Relaxed structures: Zn4SSe3

In Zn4SSe3, every Zn atom was replaced by Mg, Mn, Cd or Hg. Each began in the structure of Zn4SSe3, and the atoms and the lattice relaxed within its symmetry.

Mg4SSe3 (Amm2), relaxed in r2SCAN (VASP):
{"group": "Amm2", "cell": {"a": 4.148, "b": 8.3, "c": 11.73}, "sites": [["Mg", "2b", 0.5, 0, 0.0065], ["Mg", "2b", 0.5, 0, 0.4998], ["Mg", "4d", 0, 0.2424, 0.2468], ["S", "2a", 0, 0, 0.1243], ["Se", "2a", 0, 0, 0.626], ["Se", "4e", 0.5, 0.2488, 0.8749]]}

Mg4SSe3 (Amm2), relaxed in PBEsol (VASP):
{"group": "Amm2", "cell": {"a": 4.145, "b": 8.296, "c": 11.724}, "sites": [["Mg", "2b", 0.5, 0, 0.007], ["Mg", "2b", 0.5, 0, 0.4995], ["Mg", "4d", 0, 0.2422, 0.2467], ["S", "2a", 0, 0, 0.1243], ["Se", "2a", 0, 0, 0.626], ["Se", "4e", 0.5, 0.2483, 0.8749]]}

Mn4SSe3 (Amm2), spin-polarized, not the ground state, relaxed in PBEsol (VASP):
{"group": "Amm2", "cell": {"a": 4.047, "b": 8.108, "c": 11.465}, "sites": [["Mn", "2b", 0.5, 0, 0.0093], ["Mn", "2b", 0.5, 0, 0.4993], ["Mn", "4d", 0, 0.2401, 0.2455], ["S", "2a", 0, 0, 0.124], ["Se", "2a", 0, 0, 0.6265], ["Se", "4e", 0.5, 0.2474, 0.875]]}

Cd4SSe3 (Amm2), relaxed in r2SCAN (VASP):
{"group": "Amm2", "cell": {"a": 4.297, "b": 8.599, "c": 12.157}, "sites": [["Cd", "2b", 0.5, 0, 0.0063], ["Cd", "2b", 0.5, 0, 0.4995], ["Cd", "4d", 0, 0.243, 0.247], ["S", "2a", 0, 0, 0.1243], ["Se", "2a", 0, 0, 0.6259], ["Se", "4e", 0.5, 0.2484, 0.875]]}

Cd4SSe3 (Amm2), relaxed in PBEsol (VASP):
{"group": "Amm2", "cell": {"a": 4.262, "b": 8.53, "c": 12.062}, "sites": [["Cd", "2b", 0.5, 0, 0.0065], ["Cd", "2b", 0.5, 0, 0.4995], ["Cd", "4d", 0, 0.2427, 0.2469], ["S", "2a", 0, 0, 0.1242], ["Se", "2a", 0, 0, 0.6261], ["Se", "4e", 0.5, 0.2483, 0.875]]}

Hg4SSe3 (Amm2), relaxed in r2SCAN (VASP):
{"group": "Amm2", "cell": {"a": 4.331, "b": 8.669, "c": 12.258}, "sites": [["Hg", "2b", 0.5, 0, 0.0061], ["Hg", "2b", 0.5, 0, 0.4997], ["Hg", "4d", 0, 0.2424, 0.2469], ["S", "2a", 0, 0, 0.1242], ["Se", "2a", 0, 0, 0.6262], ["Se", "4e", 0.5, 0.2486, 0.875]]}

Hg4SSe3 (Amm2), relaxed in PBEsol (VASP):
{"group": "Amm2", "cell": {"a": 4.297, "b": 8.601, "c": 12.162}, "sites": [["Hg", "2b", 0.5, 0, 0.0063], ["Hg", "2b", 0.5, 0, 0.4996], ["Hg", "4d", 0, 0.2422, 0.2468], ["S", "2a", 0, 0, 0.1241], ["Se", "2a", 0, 0, 0.6263], ["Se", "4e", 0.5, 0.2484, 0.875]]}

Mn4SSe3 (Amm2), held on the lattice of Zn4SSe3, spin-polarized, relaxed in r2SCAN (VASP):
{"group": "Amm2", "cell": {"a": 3.961, "b": 7.918, "c": 11.194}, "sites": [["Mn", "2b", 0.5, 0, 0.0108], ["Mn", "2b", 0.5, 0, 0.497], ["Mn", "4d", 0, 0.242, 0.2462], ["S", "2a", 0, 0, 0.1249], ["Se", "2a", 0, 0, 0.6251], ["Se", "4e", 0.5, 0.2442, 0.8749]]}

Mn4SSe3 (Amm2), held on the lattice of Zn4SSe3, spin-polarized, relaxed in PBEsol (VASP):
{"group": "Amm2", "cell": {"a": 3.94, "b": 7.88, "c": 11.139}, "sites": [["Mn", "2b", 0.5, 0, 0.0106], ["Mn", "2b", 0.5, 0, 0.4989], ["Mn", "4d", 0, 0.2386, 0.2453], ["S", "2a", 0, 0, 0.1233], ["Se", "2a", 0, 0, 0.6269], ["Se", "4e", 0.5, 0.2463, 0.8749]]}
